Relaxed structures: ZnS

The amount of Ag in ZnS was varied, by putting it in place of one Zn atom in cells of 32, 16 and 8 atoms. In each cell the atoms and the lattice relaxed.

ZnS (F-43m), relaxed in LDA (GPAW):
{"group": "F-43m", "cell": {"a": 5.285}, "sites": [["S", "4c", 0.25, 0.25, 0.25], ["Zn", "4a", 0, 0, 0]]}

Ag substituting for Zn in ZnS (F-43m), 6.25% Ag, relaxed in LDA (GPAW):
{"group": "I-43m", "cell": {"a": 10.596}, "sites": [["Ag", "2a", 0, 0, 0], ["S", "8c", 0.1314, 0.1314, 0.8686], ["S", "24g", 0.1239, 0.1239, 0.3743], ["Zn", "6b", 0, 0, 0.5], ["Zn", "24g", 0.0009, 0.251, 0.749]]}

Ag substituting for Zn in ZnS (F-43m), 6.25% Ag, relaxed in PBEsol (SIESTA):
{"group": "I-43m", "cell": {"a": 10.728}, "sites": [["Ag", "2a", 0, 0, 0], ["S", "8c", 0.1318, 0.1318, 0.8682], ["S", "24g", 0.1239, 0.1239, 0.3743], ["Zn", "6b", 0, 0, 0.5], ["Zn", "24g", 0.0008, 0.2512, 0.7488]]}

Ag substituting for Zn in ZnS (F-43m), 12.5% Ag, relaxed in LDA (GPAW):
{"group": "F-43m", "cell": {"a": 10.63}, "sites": [["Ag", "4a", 0, 0, 0], ["S", "16e", 0.1251, 0.1251, 0.6251], ["S", "16e", 0.1297, 0.1297, 0.1297], ["Zn", "4b", 0, 0, 0.5], ["Zn", "24g", 0.0002, 0.25, 0.25]]}

Ag substituting for Zn in ZnS (F-43m), 12.5% Ag, relaxed in PBEsol (SIESTA):
{"group": "F-43m", "cell": {"a": 10.764}, "sites": [["Ag", "4a", 0, 0, 0], ["S", "16e", 0.1251, 0.1251, 0.6251], ["S", "16e", 0.1301, 0.1301, 0.1301], ["Zn", "4b", 0, 0, 0.5], ["Zn", "24g", 0.0003, 0.25, 0.75]]}

Ag substituting for Zn in ZnS (F-43m), 25% Ag, spin-polarized, relaxed in LDA (GPAW):
{"group": "P-43m", "cell": {"a": 5.345}, "sites": [["Ag", "1a", 0, 0, 0], ["S", "4e", 0.2596, 0.2596, 0.2596], ["Zn", "3c", 0, 0.5, 0.5]]}

Ag substituting for Zn in ZnS (F-43m), 25% Ag, spin-polarized, relaxed in PBE (ABINIT):
{"group": "P-43m", "cell": {"a": 5.516}, "sites": [["Ag", "1a", 0, 0, 0], ["S", "4e", 0.26, 0.26, 0.26], ["Zn", "3c", 0, 0.5, 0.5]]}

Ag substituting for Zn in ZnS (F-43m), 25% Ag, spin-polarized, relaxed in rSCAN (GPAW):
{"group": "P-43m", "cell": {"a": 5.45}, "sites": [["Ag", "1a", 0, 0, 0], ["S", "4e", 0.2609, 0.2609, 0.2609], ["Zn", "3c", 0, 0.5, 0.5]]}

Ag substituting for Zn in ZnS (F-43m), 25% Ag, spin-polarized, relaxed in PBEsol (SIESTA):
{"group": "P-43m", "cell": {"a": 5.416}, "sites": [["Ag", "1a", 0, 0, 0], ["S", "4e", 0.2603, 0.2603, 0.2603], ["Zn", "3c", 0, 0.5, 0.5]]}
